Relaxed structures: Ti3WSi8

In Ti3WSi8, one Si atom in 24 (next to 2 Si and 4 Ti) was replaced by Ni, Ge or In. All runs used one cell of 36 atoms, in which the atoms and the lattice relaxed.

Ti3WSi8 (C2), relaxed in PBEsol:
{"group": "C2", "cell": {"a": 3.497, "b": 13.393, "c": 7.111, "beta": 90.01}, "sites": [["Si", "2a", 0, 0.4336, 0], ["Si", "2a", 0, 0.7543, 0], ["Si", "2b", 0, 0.4403, 0.5], ["Si", "2b", 0, 0.7495, 0.5], ["Si", "4c", 0.0001, 0.5582, 0.7519], ["Si", "4c", 0.0001, 0.2507, 0.7474], ["Ti", "2b", 0, 0.1022, 0.5], ["Ti", "4c", 0.0002, 0.8965, 0.7511], ["W", "2a", 0, 0.1091, 0]]}

Ti3WSi8 (C2), relaxed in r2SCAN+SOC:
{"group": "C2", "cell": {"a": 3.501, "b": 13.553, "c": 7.126, "beta": 90.02}, "sites": [["Si", "2a", 0, 0.4349, 0], ["Si", "2a", 0, 0.7543, 0], ["Si", "2b", 0, 0.4425, 0.5], ["Si", "2b", 0, 0.7494, 0.5], ["Si", "4c", 0.0001, 0.5567, 0.7529], ["Si", "4c", 0.0001, 0.2507, 0.7477], ["Ti", "2b", 0, 0.1027, 0.5], ["Ti", "4c", 0.0002, 0.8955, 0.751], ["W", "2a", 0, 0.1104, 0]]}

Ni substituting for Si (next to 2 Si and 4 Ti) in Ti3WSi8 (C2), 1 in 24, relaxed in PBEsol:
36
Lattice="-7.1212 3.5066 0 0.0008 -5.2583 -6.6193 0.0008 -5.2583 6.6193" pbc="T T T"
Si -3.56 -3.505 -5.801
Ti -1.749 -5.257 -5.264
Ti -5.371 -1.753 -5.264
Si -3.546 -5.254 -3.291
Si 0.001 -5.258 -3.311
Si -5.328 -3.517 -3.309
Si -1.792 -3.493 -3.309
Si -3.573 -1.756 -3.291
W -0.003 -7.081 -1.432
W -7.116 0.071 -1.432
Ti -3.539 -7 -1.341
Ti -3.56 -3.505 -1.328
Ti -3.581 -0.01 -1.341
Si -1.784 -8.782 -0.776
Si -5.337 -5.269 -0.78
Si -1.783 -1.741 -0.78
Si -5.336 1.772 -0.776
Si -1.676 -5.254 -0.645
Si -5.443 -1.756 -0.645
Si -3.552 -5.274 0.791
Ni 0.001 -5.258 0.82
Si -3.568 -1.736 0.791
Si -7.119 -5.226 0.877
Si -0.001 -1.784 0.877
Ti -1.81 -7.044 1.349
Ti -5.301 -3.54 1.345
Ti -1.819 -3.47 1.345
Ti -5.309 0.034 1.349
Si 0.002 -6.967 3.175
Si -1.781 -5.262 3.247
Si 0 -3.549 3.175
Si -5.338 -1.748 3.247
Si -5.329 -5.247 3.299
Si -3.56 -3.505 3.321
Si -1.79 -1.763 3.299
W 0.001 -5.258 5.191

Ge substituting for Si (next to 2 Si and 4 Ti) in Ti3WSi8 (C2), 1 in 24, relaxed in PBEsol:
36
Lattice="-7.1153 3.501 0 -0.0006 -5.2526 -6.7223 -0.0006 -5.2526 6.7223" pbc="T T T"
Si -3.558 -3.502 -5.924
Ti -1.777 -5.253 -5.324
Ti -5.34 -1.751 -5.324
Si -3.556 -5.252 -3.351
Si -0.001 -5.253 -3.418
Si -5.317 -3.503 -3.371
Si -1.799 -3.502 -3.371
Si -3.56 -1.752 -3.351
W -0.001 -7.029 -1.484
W 0 -3.477 -1.484
Ti -3.559 -7.007 -1.374
Ti -3.558 -3.502 -1.376
Ti -3.558 0.003 -1.374
Si -1.764 -8.759 -0.775
Si -5.351 -5.258 -0.774
Si -1.77 -5.254 -0.828
Si -5.346 -1.75 -0.828
Si -1.765 -1.746 -0.774
Si -5.353 1.755 -0.775
Si -3.546 -5.258 0.788
Si -3.57 -1.746 0.788
Si -7.115 -5.254 0.9
Ge -0.001 -5.253 0.917
Si -0.001 -1.75 0.9
Ti -1.786 -7.017 1.402
Ti -5.325 -3.514 1.4
Ti -1.791 -3.49 1.4
Ti -5.33 0.013 1.402
Si 0 -7.007 3.307
Si -0.001 -3.499 3.307
Si -5.316 -5.252 3.35
Si -1.803 -5.254 3.361
Si -3.558 -3.502 3.373
Si -5.313 -1.751 3.361
Si -1.801 -1.752 3.35
W -0.001 -5.253 5.254

Ge substituting for Si (next to 2 Si and 4 Ti) in Ti3WSi8 (C2), 1 in 24, relaxed in r2SCAN+SOC:
36
Lattice="-7.1293 3.5044 0 -0.001 -5.2586 -6.8079 -0.001 -5.2586 6.8079" pbc="T T T"
Si -3.566 -3.506 -6.031
Ti -1.782 -5.259 -5.377
Ti -5.349 -1.754 -5.377
Si -0.001 -5.259 -3.462
Si -3.563 -5.258 -3.391
Si -5.331 -3.506 -3.413
Si -1.801 -3.506 -3.413
Si -3.568 -1.754 -3.391
W -0.001 -7.035 -1.522
W -0.001 -3.482 -1.522
Ti -3.567 -7.015 -1.399
Ti -3.566 -3.506 -1.401
Ti -3.564 0.003 -1.399
Si -1.759 -8.768 -0.765
Si -5.371 -5.264 -0.763
Si -1.769 -5.261 -0.82
Si -5.362 -1.752 -0.82
Si -1.76 -1.749 -0.763
Si -5.372 1.755 -0.765
Si -3.554 -5.264 0.767
Si -3.577 -1.749 0.767
Si -7.13 -5.26 0.893
Ge -0.001 -5.259 0.908
Si -0.001 -1.752 0.893
Ti -1.792 -7.025 1.436
Ti -5.335 -3.518 1.433
Ti -1.796 -3.495 1.433
Ti -5.339 0.012 1.436
Si -0.001 -7.015 3.35
Si -5.329 -5.259 3.394
Si -1.804 -5.26 3.405
Si -3.566 -3.506 3.418
Si -0.001 -3.502 3.35
Si -5.327 -1.753 3.405
Si -1.802 -1.754 3.394
W -0.001 -5.259 5.302

In substituting for Si (next to 2 Si and 4 Ti) in Ti3WSi8 (C2), 1 in 24, relaxed in PBEsol (doubtful):
36
Lattice="-7.1763 3.512 0 -0.0009 -5.2699 -6.7136 -0.0009 -5.2699 6.7136" pbc="T T T"
Si -3.589 -3.514 -5.922
Ti -1.787 -5.266 -5.32
Ti -5.391 -1.761 -5.32
Si -0.001 -5.27 -3.412
Si -5.36 -3.512 -3.355
Si -1.818 -3.516 -3.355
Si -3.582 -5.265 -3.335
Si -3.596 -1.762 -3.335
W -0.004 -7.079 -1.493
W -7.174 0.051 -1.493
Ti -3.6 -7.034 -1.365
Ti -3.589 -3.514 -1.365
Ti -3.578 0.006 -1.365
Si -1.808 -5.275 -0.87
Si -5.37 -1.753 -0.87
Si -1.778 -8.791 -0.77
Si -5.397 -5.282 -0.763
Si -1.781 -1.746 -0.763
Si -5.4 1.763 -0.77
Si -3.56 -5.298 0.772
Si -3.618 -1.73 0.772
Si -7.174 -5.256 0.905
Si -0.004 -1.771 0.905
In -0.001 -5.27 0.953
Ti -1.873 -7.097 1.412
Ti -5.29 -3.584 1.401
Ti -1.888 -3.444 1.401
Ti -5.305 0.069 1.412
Si -7.176 -3.528 3.281
Si -0.002 -3.499 3.281
Si -5.353 -5.275 3.354
Si -1.828 -5.271 3.351
Si -3.589 -3.514 3.388
Si -5.35 -1.757 3.351
Si -1.825 -1.753 3.354
W -0.001 -5.27 5.234

In substituting for Si (next to 2 Si and 4 Ti) in Ti3WSi8 (C2), 1 in 24, relaxed in r2SCAN+SOC:
36
Lattice="-7.194 3.5162 0 -0.0012 -5.2768 -6.7911 -0.0012 -5.2768 6.7911" pbc="T T T"
Si -3.598 -3.519 -6.023
Ti -1.79 -5.273 -5.374
Ti -5.406 -1.765 -5.374
Si -0.001 -5.277 -3.461
Si -3.591 -5.272 -3.374
Si -5.376 -3.514 -3.394
Si -1.821 -3.523 -3.394
Si -3.605 -1.765 -3.374
W -0.006 -7.07 -1.526
W -7.19 0.033 -1.526
Ti -3.613 -7.042 -1.388
Ti -3.598 -3.519 -1.387
Ti -3.584 0.005 -1.388
Si -1.813 -5.282 -0.851
Si -5.384 -1.755 -0.851
Si -1.774 -8.798 -0.763
Si -5.422 -5.284 -0.756
Si -1.774 -1.754 -0.756
Si -5.422 1.761 -0.763
Si -3.575 -5.303 0.753
Si -3.622 -1.734 0.753
Si -7.194 -5.26 0.895
Si -0.003 -1.778 0.895
In -0.001 -5.277 0.97
Ti -1.883 -7.106 1.44
Ti -5.301 -3.588 1.432
Ti -1.895 -3.45 1.432
Ti -5.314 0.069 1.44
Si -7.194 -3.537 3.322
Si -0.002 -3.5 3.322
Si -5.369 -5.284 3.393
Si -1.829 -5.278 3.391
Si -3.598 -3.519 3.428
Si -5.367 -1.759 3.391
Si -1.828 -1.753 3.393
W -0.001 -5.277 5.279
